Nb5C6 (P63/mcm)

This crystal was built from Nb5N6 (P63/mcm) by replacing N by C.

We optimised the atoms and lattice with plane-wave LDA in VASP, keeping the symmetry. For comparison we relaxed it with the machine-learned potential SevenNet-l3i5.

Computing times, on virtual CPUs of a shared server
Method | k-points | One run
LDA (VASP) | 7×7×3 | 3.7 min on 2 CPUs
SevenNet-l3i5 | n/a | 1.8 s on 1 CPU
One run is the wall time to compute the 22-atom cell from scratch, at fixed geometry with those k-points, plus any analysis of its bands, orbitals and charges, which differs between methods.

The density of states is a broadened average over interpolated bands, and can be 20% or more from the value at the Fermi level itself. The formation energy's elemental references include diamond-cubic C.

The crystal is hexagonal (P63/mcm). Its primitive cell in POSCAR format:
Nb5C6
1.0
0 -4.7116 2.7203
0 4.7116 2.7203
-9.9358 0 0
C Nb
12 10
Direct
0.3434 0.3434 0.3729
0.6566 0 0.3729
0 0.6566 0.3729
0 0.3434 0.8729
0.6566 0 0.1271
0.6566 0.6566 0.8729
0.3434 0 0.8729
0.6566 0.6566 0.6271
0 0.3434 0.6271
0 0.6566 0.1271
0.3434 0 0.6271
0.3434 0.3434 0.1271
0.3333 0.6667 0.5
0.6667 0.3333 0
0.6667 0.3333 0.5
0.3333 0.6667 0
0.6791 0 0.75
0.6791 0.6791 0.25
0 0.3209 0.25
0 0.6791 0.75
0.3209 0.3209 0.75
0.3209 0 0.25

At 0 K, SevenNet-l3i5 finds no imaginary vibration at the zone centre.

Method | Formation energy (eV/atom) | Volume per atom (Å³) | Bulk modulus (GPa) | Density of states within 0.4 eV of E_F (states/eV per atom)
LDA | −0.118 | 11.58 | n/a | 0.32
SevenNet-l3i5 | −0.040 | 12.41 | 222 | n/a

It has no band gap in LDA, and the states at the Fermi level are mainly Nb d and C p.